Crystal record: KVBr6 (C2/m)

This crystal was built from CsVCl6 (C2/m) by replacing Cl by Br, then replacing Cs by K.

The geometry is from r2SCAN (our DFT code, 500 eV cutoff) under symmetry constraints. Values from the hybrid HSE06 (our DFT code), PBEsol (our DFT code) and the machine-learned potential PET-OMat-S follow a separate relaxation.

Computing times, on virtual CPUs of a shared AMD EPYC server
Method | k-points | One run
r2SCAN (our DFT code) | 5×5×4 | 49 s on 1 CPU
PBEsol (our DFT code) | 5×5×4 | 28 s on 1 CPU
r2SCAN+rVV10 (VASP) | 5×5×4 | not given
HSE06 (our DFT code) | 5×5×4 | 55 s on 4 CPUs
DD-r2SCANH (our DFT code) | 3×3×2 | 72 s on 1 CPU
PET-OMat-S | n/a | under 1 s on 1 CPU
PBEsol+DMFT (w2dynamics) | 6×6×6 | not given
One run is the wall time to compute the 8-atom cell from scratch, at fixed geometry with those k-points, plus any analysis of its bands, orbitals and charges, which differs between methods. One run of DD-r2SCANH (our DFT code) leaves out the run for its permittivity. DMFT's k-points and times are for primitive cells, which can have fewer atoms, and one run covers its bands and all the iterations of its loop.

The formation energy's elemental references include the Br2 molecule.

The crystal is monoclinic (C2/m). Its primitive cell in POSCAR format:
KVBr6
1.0
5.08 -3.7363 -0.3702
5.08 3.7363 -0.3702
-4.839 0 7.4245
Br V K
6 1 1
Direct
0.2678 0.2678 0.504
0.7322 0.7322 0.496
0.8662 0.3988 0.7467
0.1338 0.6012 0.2533
0.6012 0.1338 0.2533
0.3988 0.8662 0.7467
0.5 0.5 0.5
0 0 0

V has 6 Br at 2.39 to 2.47 Å.

Property | r2SCAN | HSE06 | PBEsol | PET-OMat-S
Band gap (eV) | 0.48 | 1.39 | 0.19 | n/a
Formation energy (eV/atom) | −1.169 | −1.024 | −1.050 | −1.055
Volume per atom (Å³) | 33.56 | 37.22 | 31.40 | 36.69
Bulk modulus (GPa) | n/a | n/a | n/a | 5
Harmonic-mean hole mass (m_e) | 0.76 | n/a | n/a | n/a
Highest TO phonon at Γ (cm⁻¹) | 249 | 252 | 240 | 237

In r2SCAN the gap is nearly direct; the valence edge is mainly Br p; the conduction edge is mainly V d and Br p. Dynamical mean-field theory (PBEsol+DMFT in w2dynamics; U = 5.8 eV and J = 0.64 eV on V d; a static U of 3 eV on Br p) describes the paramagnet at 600 K. Such results depend on U and J, and some true Mott insulators stay metals. The paramagnet is a semimetal, or has a gap too narrow to survive at this temperature. It has no large unscreened d moment.

At 0 K, r2SCAN finds no imaginary vibration at the zone centre, though PBEsol finds almost no stiffness against one strain.